Relaxed structures: PbSiCSn

Hydrostatic pressure was applied to PbSiCSn. The atoms and the lattice relaxed at each pressure.

PbSiCSn (Cm), at 1 GPa, relaxed in PBEsol (doubtful: the cells may differ in a second way, such as a distortion that only some of them made, so their differences needn't come from the stated change):
{"group": "Cm", "cell": {"a": 26.675, "b": 3.21, "c": 5.72, "beta": 100.86}, "sites": [["C", "2a", 0.0636, 0.5, 0.7231], ["C", "2a", 0.0896, 0, 0.2994], ["C", "2a", 0.4717, 0, 0.1242], ["Pb", "2a", 0.195, 0, 0.8754], ["Pb", "2a", 0.2529, 0.5, 0.4759], ["Pb", "2a", 0.3797, 0.5, 0.5817], ["Si", "2a", 0.091, 0, 0.6274], ["Si", "2a", 0.1599, 0, 0.3185], ["Si", "2a", 0.4345, 0.5, 0.0523], ["Sn", "2a", 0.0523, 0.5, 0.0919], ["Sn", "2a", 0.3298, 0.5, 0.0476], ["Sn", "2a", 0.48, 0, 0.5328]]}

PbSiCSn (Cm), at 1.5 GPa, relaxed in PBEsol (doubtful: the cells may differ in a second way, such as a distortion that only some of them made, so their differences needn't come from the stated change):
{"group": "Cm", "cell": {"a": 26.609, "b": 3.205, "c": 5.703, "beta": 100.89}, "sites": [["C", "2a", 0.0637, 0.5, 0.7243], ["C", "2a", 0.0896, 0, 0.3003], ["C", "2a", 0.4714, 0, 0.1248], ["Pb", "2a", 0.1955, 0, 0.8757], ["Pb", "2a", 0.2535, 0.5, 0.4739], ["Pb", "2a", 0.3798, 0.5, 0.5799], ["Si", "2a", 0.0912, 0, 0.6287], ["Si", "2a", 0.16, 0, 0.3188], ["Si", "2a", 0.4341, 0.5, 0.0524], ["Sn", "2a", 0.0522, 0.5, 0.0928], ["Sn", "2a", 0.329, 0.5, 0.0445], ["Sn", "2a", 0.48, 0, 0.5337]]}
